Relaxed structures: Y2Al3BN6

Hydrostatic pressure was applied to Y2Al3BN6. The atoms and the lattice relaxed at each pressure.

Y2Al3BN6 (Cm), at 1.5 GPa, relaxed in PBE:
{"group": "Cm", "cell": {"a": 12.21, "b": 3.159, "c": 7.649, "beta": 92.8}, "sites": [["Al", "2a", 0.0566, 0, 0.6403], ["Al", "2a", 0.134, 0, 0.2491], ["Al", "2a", 0.199, 0.5, 0.933], ["B", "2a", 0.3885, 0, 0.845], ["N", "2a", 0.0024, 0, 0.3975], ["N", "2a", 0.1077, 0.5, 0.1189], ["N", "2a", 0.1354, 0.5, 0.7016], ["N", "2a", 0.2694, 0, 0.3677], ["N", "2a", 0.2936, 0, 0.9434], ["N", "2a", 0.4319, 0.5, 0.7838], ["Y", "2a", 0.2927, 0.5, 0.5529], ["Y", "2a", 0.4287, 0, 0.2269]]}

Y2Al3BN6 (Cm), at 3 GPa, relaxed in PBE:
{"group": "Cm", "cell": {"a": 12.157, "b": 3.146, "c": 7.618, "beta": 92.79}, "sites": [["Al", "2a", 0.0572, 0, 0.6398], ["Al", "2a", 0.1329, 0, 0.2492], ["Al", "2a", 0.1991, 0.5, 0.9331], ["B", "2a", 0.3896, 0, 0.8458], ["N", "2a", 0.001, 0, 0.3978], ["N", "2a", 0.1067, 0.5, 0.1181], ["N", "2a", 0.1362, 0.5, 0.7011], ["N", "2a", 0.2686, 0, 0.3674], ["N", "2a", 0.2941, 0, 0.9444], ["N", "2a", 0.433, 0.5, 0.7855], ["Y", "2a", 0.294, 0.5, 0.5528], ["Y", "2a", 0.4274, 0, 0.225]]}

Y2Al3BN6 (Cm), at 4.5 GPa, relaxed in PBE:
{"group": "Cm", "cell": {"a": 12.112, "b": 3.135, "c": 7.588, "beta": 92.76}, "sites": [["Al", "2a", 0.0578, 0, 0.6395], ["Al", "2a", 0.132, 0, 0.2494], ["Al", "2a", 0.1991, 0.5, 0.933], ["B", "2a", 0.3905, 0, 0.8464], ["N", "2a", 0.1058, 0.5, 0.1176], ["N", "2a", 0.1368, 0.5, 0.7005], ["N", "2a", 0.268, 0, 0.3672], ["N", "2a", 0.2944, 0, 0.945], ["N", "2a", 0.4341, 0.5, 0.7871], ["N", "2a", 0.4998, 0.5, 0.3981], ["Y", "2a", 0.2953, 0.5, 0.5529], ["Y", "2a", 0.4263, 0, 0.2234]]}

Y2Al3BN6 (Cm), at 6 GPa, relaxed in PBE:
{"group": "Cm", "cell": {"a": 12.07, "b": 3.123, "c": 7.561, "beta": 92.75}, "sites": [["Al", "2a", 0.0582, 0, 0.6391], ["Al", "2a", 0.1312, 0, 0.2496], ["Al", "2a", 0.1992, 0.5, 0.933], ["B", "2a", 0.3914, 0, 0.8469], ["N", "2a", 0.105, 0.5, 0.1169], ["N", "2a", 0.1374, 0.5, 0.7], ["N", "2a", 0.2674, 0, 0.367], ["N", "2a", 0.2947, 0, 0.9454], ["N", "2a", 0.435, 0.5, 0.7885], ["N", "2a", 0.4988, 0.5, 0.3984], ["Y", "2a", 0.2963, 0.5, 0.553], ["Y", "2a", 0.4254, 0, 0.222]]}
